Crystal record: NaLiY2S4 (P-1)

This crystal was derived from NaLiY2S4 (C2/m; itself made from LiYS2 by substitution) by rearranging the Li and Y atoms into a pattern of space group P-1.

The geometry is from r2SCAN (VASP, 520 eV cutoff) under symmetry constraints. Single-point runs followed with the hybrid HSE06 (Quantum ESPRESSO).

Computing times, on virtual CPUs of a shared Intel Xeon server
Method | k-points | One run
r2SCAN (VASP) | 4×4×4 | not given
r2SCAN (GPAW) | 4×4×4 | 26 min on 8 CPUs
mBJ (VASP) | 4×4×4 | not given
HSE06 (Quantum ESPRESSO) | 3×2×2 | not given
One run is the wall time to compute the 16-atom cell from scratch, at fixed geometry with those k-points, plus any analysis of its bands, orbitals and charges, which differs between methods.

The HSE06 k-mesh misses a band edge, which was reached by a step of 0.17 eV along the r2SCAN bands. The formation energy's elemental references include the S8 molecule.

Property | Method and value
Band gap (eV) | r2SCAN gives 2.37, HSE06 gives 2.90
Formation energy (eV/atom) | r2SCAN gives −2.128
Volume per atom (Å³) | r2SCAN gives 21.41
Harmonic-mean electron mass (m_e) | r2SCAN gives 0.527

In r2SCAN the gap is indirect; the valence edge is mainly S p; the conduction edge is mainly Y d.

At 0 K, the machine-learned potential MACE-MPA-0+D3(BJ) finds no imaginary vibration in a supercell of 32 atoms. In r2SCAN another ordering, of space group P-1, lies 22 meV/atom lower.

The crystal is triclinic (P-1). Its primitive cell in POSCAR format:
NaLiY2S4
1.0
-6.4952 1.9971 0.0241
-0.0316 7.885 0.0447
1.3003 -3.9857 -6.7217
Y Na S Li
4 2 8 2
Direct
0.9975 0.7649 0.5141
0.0025 0.2351 0.4859
0.4932 0.493 0.2391
0.5068 0.507 0.7609
0.9987 0.2416 0.9967
0.0013 0.7584 0.0033
0.7518 0.1293 0.6119
0.751 0.6123 0.6124
0.2482 0.8707 0.3881
0.249 0.3877 0.3876
0.7367 0.6312 0.1371
0.7377 0.134 0.1329
0.2633 0.3688 0.8629
0.2623 0.866 0.8671
0.5287 0.9906 0.2309
0.4713 0.0094 0.7691